Relaxed structures: Si2C3

Hydrostatic pressure was applied to Si2C3. The atoms and the lattice relaxed at each pressure.

Si2C3 (R3m), unstable to distortion according to a learned potential, relaxed in PBEsol (VASP):
{"group": "R3m", "cell": {"a": 2.803, "c": 41.2}, "sites": [["C", "3a", 0, 0, 0.0035], ["C", "3a", 0, 0, 0.2106], ["C", "3a", 0, 0, 0.349], ["C", "3a", 0, 0, 0.3862], ["C", "3a", 0, 0, 0.6066], ["C", "3a", 0, 0, 0.7314], ["Si", "3a", 0, 0, 0.1652], ["Si", "3a", 0, 0, 0.5615], ["Si", "3a", 0, 0, 0.7788], ["Si", "3a", 0, 0, 0.9574]]}

Si2C3 (R3m), unstable to distortion according to a learned potential, relaxed in r2SCAN (VASP):
{"group": "R3m", "cell": {"a": 2.813, "c": 40.952}, "sites": [["C", "3a", 0, 0, 0.0032], ["C", "3a", 0, 0, 0.2106], ["C", "3a", 0, 0, 0.349], ["C", "3a", 0, 0, 0.3864], ["C", "3a", 0, 0, 0.6065], ["C", "3a", 0, 0, 0.732], ["Si", "3a", 0, 0, 0.1647], ["Si", "3a", 0, 0, 0.5611], ["Si", "3a", 0, 0, 0.7796], ["Si", "3a", 0, 0, 0.957]]}

Si2C3 (R3m), at 3 GPa, relaxed in PBEsol (VASP):
{"group": "R3m", "cell": {"a": 2.791, "c": 40.881}, "sites": [["C", "3a", 0, 0, 0.2682], ["C", "3a", 0, 0, 0.3936], ["C", "3a", 0, 0, 0.6134], ["C", "3a", 0, 0, 0.6509], ["C", "3a", 0, 0, 0.7899], ["C", "3a", 0, 0, 0.9963], ["Si", "3a", 0, 0, 0.0427], ["Si", "3a", 0, 0, 0.2206], ["Si", "3a", 0, 0, 0.4389], ["Si", "3a", 0, 0, 0.8355]]}

Si2C3 (R3m), at 3 GPa, relaxed in r2SCAN (VASP):
{"group": "R3m", "cell": {"a": 2.8, "c": 40.772}, "sites": [["C", "3a", 0, 0, 0.0033], ["C", "3a", 0, 0, 0.2104], ["C", "3a", 0, 0, 0.3491], ["C", "3a", 0, 0, 0.3865], ["C", "3a", 0, 0, 0.6064], ["C", "3a", 0, 0, 0.7321], ["Si", "3a", 0, 0, 0.1646], ["Si", "3a", 0, 0, 0.561], ["Si", "3a", 0, 0, 0.7797], ["Si", "3a", 0, 0, 0.957]]}

Si2C3 (R3m), at 6 GPa, relaxed in PBEsol (VASP):
{"group": "R3m", "cell": {"a": 2.779, "c": 40.705}, "sites": [["C", "3a", 0, 0, 0.0037], ["C", "3a", 0, 0, 0.2099], ["C", "3a", 0, 0, 0.3492], ["C", "3a", 0, 0, 0.3867], ["C", "3a", 0, 0, 0.6063], ["C", "3a", 0, 0, 0.7319], ["Si", "3a", 0, 0, 0.1643], ["Si", "3a", 0, 0, 0.561], ["Si", "3a", 0, 0, 0.7796], ["Si", "3a", 0, 0, 0.9574]]}

Si2C3 (R3m), at 6 GPa, relaxed in r2SCAN (VASP):
{"group": "R3m", "cell": {"a": 2.788, "c": 40.607}, "sites": [["C", "3a", 0, 0, 0.2678], ["C", "3a", 0, 0, 0.3937], ["C", "3a", 0, 0, 0.6133], ["C", "3a", 0, 0, 0.6509], ["C", "3a", 0, 0, 0.7898], ["C", "3a", 0, 0, 0.9967], ["Si", "3a", 0, 0, 0.043], ["Si", "3a", 0, 0, 0.2202], ["Si", "3a", 0, 0, 0.4391], ["Si", "3a", 0, 0, 0.8356]]}

Si2C3 (R3m), at 9 GPa, relaxed in PBEsol (VASP):
{"group": "R3m", "cell": {"a": 2.767, "c": 40.551}, "sites": [["C", "3a", 0, 0, 0.268], ["C", "3a", 0, 0, 0.3938], ["C", "3a", 0, 0, 0.6132], ["C", "3a", 0, 0, 0.6508], ["C", "3a", 0, 0, 0.7903], ["C", "3a", 0, 0, 0.9962], ["Si", "3a", 0, 0, 0.0426], ["Si", "3a", 0, 0, 0.2203], ["Si", "3a", 0, 0, 0.439], ["Si", "3a", 0, 0, 0.8358]]}

Si2C3 (R3m), at 9 GPa, relaxed in r2SCAN (VASP):
{"group": "R3m", "cell": {"a": 2.776, "c": 40.451}, "sites": [["C", "3a", 0, 0, 0.2677], ["C", "3a", 0, 0, 0.3937], ["C", "3a", 0, 0, 0.6132], ["C", "3a", 0, 0, 0.6509], ["C", "3a", 0, 0, 0.79], ["C", "3a", 0, 0, 0.9966], ["Si", "3a", 0, 0, 0.043], ["Si", "3a", 0, 0, 0.22], ["Si", "3a", 0, 0, 0.4392], ["Si", "3a", 0, 0, 0.8357]]}

Si2C3 (R3m), at 12 GPa, relaxed in PBEsol (VASP):
{"group": "R3m", "cell": {"a": 2.756, "c": 40.401}, "sites": [["C", "3a", 0, 0, 0.0039], ["C", "3a", 0, 0, 0.2095], ["C", "3a", 0, 0, 0.3493], ["C", "3a", 0, 0, 0.387], ["C", "3a", 0, 0, 0.6062], ["C", "3a", 0, 0, 0.7321], ["Si", "3a", 0, 0, 0.164], ["Si", "3a", 0, 0, 0.5609], ["Si", "3a", 0, 0, 0.7798], ["Si", "3a", 0, 0, 0.9574]]}

Si2C3 (R3m), at 12 GPa, relaxed in r2SCAN (VASP):
{"group": "R3m", "cell": {"a": 2.765, "c": 40.304}, "sites": [["C", "3a", 0, 0, 0.2676], ["C", "3a", 0, 0, 0.3938], ["C", "3a", 0, 0, 0.6131], ["C", "3a", 0, 0, 0.6508], ["C", "3a", 0, 0, 0.7902], ["C", "3a", 0, 0, 0.9965], ["Si", "3a", 0, 0, 0.0429], ["Si", "3a", 0, 0, 0.2199], ["Si", "3a", 0, 0, 0.4392], ["Si", "3a", 0, 0, 0.8359]]}
